Magnetic moments of BaNiGe (Pnma)

The starting structure is Crystallography Open Database 4335167.

VASP relaxed the atoms and the lattice in PBE, with PBE PAW potentials (Ni_pv, Ge_d, Ba_sv_GW), a 520 eV cutoff, Gaussian smearing of 0.1 eV and 5×6×2 k-points along the computed cell's own vectors. The spins are collinear and spin–orbit coupling is left out, so no moment has an orbital part. An atom's moment is the part within a sphere round it, so the atoms' moments needn't add up to the cell's.

Computing times, on virtual CPUs of a shared Intel Xeon server
Method | k-points | Work | Runs | Total CPU time
PBE (VASP) | 5×6×2 | 1 cell of 12 atoms, relaxed | 6 | 5.5 h
A total includes any relaxation, mostly from another method's geometry, and further runs for band edges, spin states, other properties or references, whose cells and meshes can differ.

The PBE formation energy is against the pure elements, each relaxed by the same method, and has no fitted corrections. In a test on known compounds, such values lay typically 0.05 eV per atom from measured enthalpies, and over 0.18 in one case of ten. It doesn't show whether the crystal is stable against other compounds.

The crystal is orthorhombic, Pnma (No. 62), with a = 5.990 Å, b = 4.225 Å, c = 12.021 Å. These and the sites are of the conventional cell, and the computed one has 12 atoms.

Element | Site | Position | Spin moment in PBE (μB)
Ni | 4c | 0.0947, 1/4, 0.0420 | 0.00
Ge | 4c | 0.1319, 3/4, 0.1209 | 0.00
Ba | 4c | 0.1170, 1/4, 0.3523 | 0.00

Net spin moment of the 12-atom cell: PBE gives 0.00 μB
Formation energy: PBE gives −0.504 eV/atom
Volume: PBE gives 25.35 Å³ per atom

In PBE the state given has no atom with a moment of 0.1 μB or more, and no gap or one of under 0.1 eV. Its spins started with sizes of 1.5 μB on Ni. The crystal was first relaxed from a start with parallel spins, and two other patterns of signs were then tried at that geometry. Both ended with much the same moments as the first. An order that wasn't tried may lie lower. The relaxation kept the symmetry of the atoms and their starting spins. Any distortions of under 0.02 Å were then averaged out.

The measured lattice constant b is 4.195 Å at 300 K (Hlukhyy et al., 2012; one of 2 reports), while PBE gives 4.225 Å. The measured lattice constant a is 5.969 Å at 300 K (Hlukhyy et al., 2012; one of 2 reports), while PBE gives 5.990 Å. The measured lattice constant c is 11.993 Å at 300 K (Hlukhyy et al., 2012; one of 2 reports), while PBE gives 12.021 Å.